Relaxed structures: Sn4S5Se3

One point defect at a time was put into Sn4S5Se3: Se vacancy (site 1 of 3); Se vacancy (site 2 of 3). The perfect cell has 24 atoms. Its lattice was held, and the atoms relaxed.

Sn4S5Se3 (Pm), relaxed in PBE+D3(BJ) (VASP):
{"group": "Pm", "cell": {"a": 6.456, "b": 3.734, "c": 11.81, "beta": 90.02}, "sites": [["S", "1a", 0.3331, 0, 0.7479], ["S", "1a", 0.6657, 0, 0.2519], ["S", "1a", 0.9992, 0, 0.5009], ["S", "1b", 0.5004, 0.5, 0.5008], ["S", "1b", 0.8336, 0.5, 0.748], ["Se", "1a", 0.9997, 0, 0.9907], ["Se", "1b", 0.1677, 0.5, 0.2654], ["Se", "1b", 0.5004, 0.5, 0.9897], ["Sn", "1a", 0.3353, 0, 0.1273], ["Sn", "1a", 0.6665, 0, 0.6246], ["Sn", "1b", 0.1667, 0.5, 0.6244], ["Sn", "1b", 0.8317, 0.5, 0.1285]]}

A neutral Se vacancy (site 1 of 3) in Sn4S5Se3 (Pm), 24-atom cell, relaxed in PBE+D3(BJ) (VASP):
23
Lattice="-6.4562 3.7336 0.0013 6.4562 3.7336 -0.0013 0.0028 3.7336 -11.8104" pbc="T T T"
Sn -4.18 7.312 -10.54
Sn 2.276 7.622 -10.541
Sn -1.114 9.334 -10.26
Sn -0.851 5.6 -9.715
S 4.01 7.291 -8.786
S -2.446 7.643 -8.785
Se 1.094 9.334 -8.712
S -0.037 3.752 -5.934
S -3.251 5.6 -5.926
S 3.176 5.6 -5.904
S -0.037 7.449 -5.934
Sn -2.188 3.734 -4.462
Sn -5.405 5.6 -4.486
Sn -2.188 7.467 -4.462
Sn 1.045 5.6 -4.44
S -1.077 1.867 -3.025
S -4.339 3.74 -2.998
S 2.117 3.727 -2.999
S -1.108 5.6 -2.992
Se -3.219 5.6 -0.193
Se -2.767 1.867 -0.083
Se -6.424 3.745 -0.028
Se 0.033 3.723 -0.029

A neutral Se vacancy (site 2 of 3) in Sn4S5Se3 (Pm), 24-atom cell, relaxed in PBE+D3(BJ) (VASP):
23
Lattice="-6.4562 3.7336 0.0013 6.4562 3.7336 -0.0013 0.0028 3.7336 -11.8104" pbc="T T T"
Sn -4.567 7.467 -10.884
Sn 2.185 7.467 -10.326
Sn -1.183 5.752 -10.066
Sn -1.183 9.182 -10.066
S -2.538 7.467 -8.87
S 4.311 7.467 -8.777
Se 1.06 5.572 -8.744
Se 1.06 9.362 -8.744
S 0.006 3.734 -5.872
S -3.202 5.588 -5.862
S 3.254 5.613 -5.863
S 0.014 7.467 -5.882
Sn -2.122 3.734 -4.384
Sn -5.358 5.599 -4.421
Sn 1.098 5.602 -4.422
Sn -2.123 7.467 -4.409
S 2.172 3.734 -2.96
S -1.027 1.855 -2.946
S -4.286 3.734 -2.932
S -1.027 5.612 -2.946
Se 3.514 5.451 -0.175
Se -2.942 5.75 -0.174
Se 0.003 3.734 -0.077
